Relaxed structures: Co6NiCu3

The amount of Mn in Co6NiCu3 was varied, by putting it in place of one Cu atom (site 2 of 3) in cells of 40 and 20 atoms. In each cell the atoms and the lattice relaxed.

Co6NiCu3 (P3m1), spin-polarized, relaxed in PBEsol:
{"group": "P3m1", "cell": {"a": 2.463, "c": 20.314}, "sites": [["Co", "1a", 0, 0, 0.3446], ["Co", "1a", 0, 0, 0.5499], ["Co", "1a", 0, 0, 0.755], ["Co", "1a", 0, 0, 0.9475], ["Co", "1c", "2/3", "1/3", 0.2497], ["Co", "1c", "2/3", "1/3", 0.8513], ["Cu", "1c", "2/3", "1/3", 0.05], ["Cu", "1c", "2/3", "1/3", 0.4477], ["Cu", "1c", "2/3", "1/3", 0.6522], ["Ni", "1a", 0, 0, 0.152]]}

Co6NiCu3 (P3m1), spin-polarized, relaxed in HISS:
{"group": "P3m1", "cell": {"a": 2.584, "c": 21.465}, "sites": [["Co", "1a", 0, 0, 0.3437], ["Co", "1a", 0, 0, 0.5509], ["Co", "1a", 0, 0, 0.753], ["Co", "1a", 0, 0, 0.9516], ["Co", "1c", "2/3", "1/3", 0.2476], ["Co", "1c", "2/3", "1/3", 0.8523], ["Cu", "1c", "2/3", "1/3", 0.0528], ["Cu", "1c", "2/3", "1/3", 0.4469], ["Cu", "1c", "2/3", "1/3", 0.6504], ["Ni", "1a", 0, 0, 0.1508]]}

Mn substituting for Cu (site 2 of 3) in Co6NiCu3 (P3m1), 8.33% Mn, spin-polarized, relaxed in PBEsol:
{"group": "P3m1", "cell": {"a": 4.935, "c": 20.272}, "sites": [["Co", "1a", 0, 0, 0.2502], ["Co", "1a", 0, 0, 0.8513], ["Co", "1c", "2/3", "1/3", 0.3453], ["Co", "1c", "2/3", "1/3", 0.5486], ["Co", "1c", "2/3", "1/3", 0.755], ["Co", "1c", "2/3", "1/3", 0.9474], ["Co", "3d", 0.0002, 0.5001, 0.8512], ["Co", "3d", 0.1655, 0.331, 0.5497], ["Co", "3d", 0.1665, 0.333, 0.9475], ["Co", "3d", 0.1668, 0.3336, 0.7548], ["Co", "3d", 0.1675, 0.3351, 0.3451], ["Co", "3d", 0.5003, 0.0006, 0.2495], ["Cu", "1a", 0, 0, 0.0502], ["Cu", "1a", 0, 0, 0.6521], ["Cu", "3d", 0, 0.5, 0.05], ["Cu", "3d", 0.0017, 0.5008, 0.4478], ["Cu", "3d", 0.5002, 0.0003, 0.6519], ["Mn", "1a", 0, 0, 0.4488], ["Ni", "1c", "2/3", "1/3", 0.1522], ["Ni", "3d", 0.1666, 0.3333, 0.1522]]}

Mn substituting for Cu (site 2 of 3) in Co6NiCu3 (P3m1), 16.7% Mn, spin-polarized, relaxed in HISS (doubtful):
20
Lattice="2.5919 0 0 -1.2959 2.2446 0 0 0 43.1005" pbc="T T T"
Cu 1.296 0.748 1.075
Ni 0 0 3.19
Co 1.296 0.748 5.407
Co 0 0 7.576
Mn 1.296 0.748 9.683
Co 0 0 11.826
Cu 1.296 0.748 14.058
Co 0 0 16.278
Co 1.296 0.748 18.409
Co 0 0 20.537
Cu 1.296 0.748 22.709
Ni 0 0 24.809
Co 1.296 0.748 26.884
Co 0 0 28.946
Cu 1.296 0.748 31.156
Co 0 0 33.386
Cu 1.296 0.748 35.518
Co 0 0 37.719
Co 1.296 0.748 39.85
Co 0 0 41.987

Mn substituting for Cu (site 2 of 3) in Co6NiCu3 (P3m1), 16.7% Mn, spin-polarized, relaxed in HSE06 (doubtful):
20
Lattice="2.5769 0 0 -1.2885 2.2317 0 0 0 42.0232" pbc="T T T"
Cu 1.288 0.744 1.081
Ni 0 0 3.176
Co 1.288 0.744 5.225
Co 0 0 7.263
Mn 1.288 0.744 9.503
Co 0 0 11.546
Cu 1.288 0.744 13.69
Co 0 0 15.825
Co 1.288 0.744 17.851
Co 0 0 19.955
Cu 1.288 0.744 22.129
Ni 0 0 24.245
Co 1.288 0.744 26.282
Co 0 0 28.245
Cu 1.288 0.744 30.4
Co 0 0 32.54
Cu 1.288 0.744 34.682
Co 0 0 36.816
Co 1.288 0.744 38.84
Co 0 0 40.938
